MgHfCo2 (Fm-3m)

MgHfCo2 was built from MgZrCo2 (Fm-3m) by replacing Zr by Hf.

Method
The geometry is from r2SCAN (VASP, 450 eV cutoff) under symmetry constraints. Single-point runs followed with the hybrid HSEsol (VASP) and RPA@r2SCAN (VASP). Values from PBEsol (VASP) follow a separate relaxation.

Computing times, on virtual CPUs of a shared Intel Xeon server
Method | k-points | One run
r2SCAN (VASP) | 10×10×10 | not given
r2SCAN (GPAW) | 10×10×10 | 2.2 min on 4 CPUs
PBEsol (VASP) | 10×10×10 | not given
r2SCAN+SOC (VASP) | 10×10×10 | not given
MS1 (VASP) | 10×10×10 | not given
LAK (VASP) | 10×10×10 | not given
HSEsol (VASP) | 8×8×8 | not given
RPA@r2SCAN (VASP) | n/a | not given
PBEsol+DMFT (w2dynamics) | 18×18×18 | not given
One run is the wall time to compute the 4-atom cell from scratch, at fixed geometry with those k-points, plus any analysis of its bands, orbitals and charges, which differs between methods. HSEsol (VASP) takes its exact exchange from every second k-point along each axis. The RPA's time for a cell covers about twenty starts of its program, on the primitive cell and several k-meshes, which count as one run. DMFT's k-points and times are for primitive cells, which can have fewer atoms, and one run covers its bands and all the iterations of its loop.

The properties listed below are for a state with no moment on Co. The RPA's numerical error is about 5 meV per atom in a crystal with a clear gap and 15 in one without, or at times three times that, so it doesn't resolve smaller differences. Its formation energies count from magnetic elements whose own energies can be 0.1 to 0.2 eV per atom off. The Fermi velocity is from interpolated bands, which at times puts it 10 to 20% too low. HSEsol tends to make a metal's bands too wide and its moments too large, so a GGA is often nearer to measurement. HSEsol is HSE06's screened hybrid on PBEsol in place of PBE. The density of states is a broadened average over interpolated bands, and can be 20% or more from the value at the Fermi level itself.

Properties
Property | Method and value
Formation energy (eV/atom) | r2SCAN gives −0.150, PBEsol gives −0.231, RPA@r2SCAN gives −0.168
Volume per atom (Å³) | r2SCAN gives 13.99, PBEsol gives 13.82
Bulk modulus (GPa) | r2SCAN gives 153, PBEsol gives 153
Density of states at E_F (states/eV per atom) | r2SCAN gives 0.22, HSEsol gives 0.07, PBEsol gives 0.37
Shear modulus (GPa) | r2SCAN gives 92, PBEsol gives 82
Debye temperature from elasticity (K) | r2SCAN gives 428, PBEsol gives 403
Highest phonon at Γ (cm⁻¹) | PBEsol gives 330
Mean Fermi velocity (10⁵ m/s) | r2SCAN gives 3.5, PBEsol gives 3.4

It has no band gap in r2SCAN, and the states at the Fermi level are mainly Co d. It has none in HSEsol either. LAK in the program VASP disagrees on the formation energy, giving −0.025 eV/atom. Dynamical mean-field theory (PBEsol+DMFT in w2dynamics; U = 7.3 eV and J = 0.88 eV on Co d) describes the paramagnet at 600 K. Such results depend on U and J. The paramagnet is a Fermi liquid. It has a mass enhancement of 1.3 and no large unscreened d moment.

Stability
At 0 K, PBEsol finds no imaginary vibration at the zone centre.

Structure
The crystal is cubic, Fm-3m (No. 225), with a = 6.072 Å. Its sites are Mg 4a (0, 0, 0); Co 8c (1/4, 1/4, 1/4); Hf 4b (0, 0, 1/2).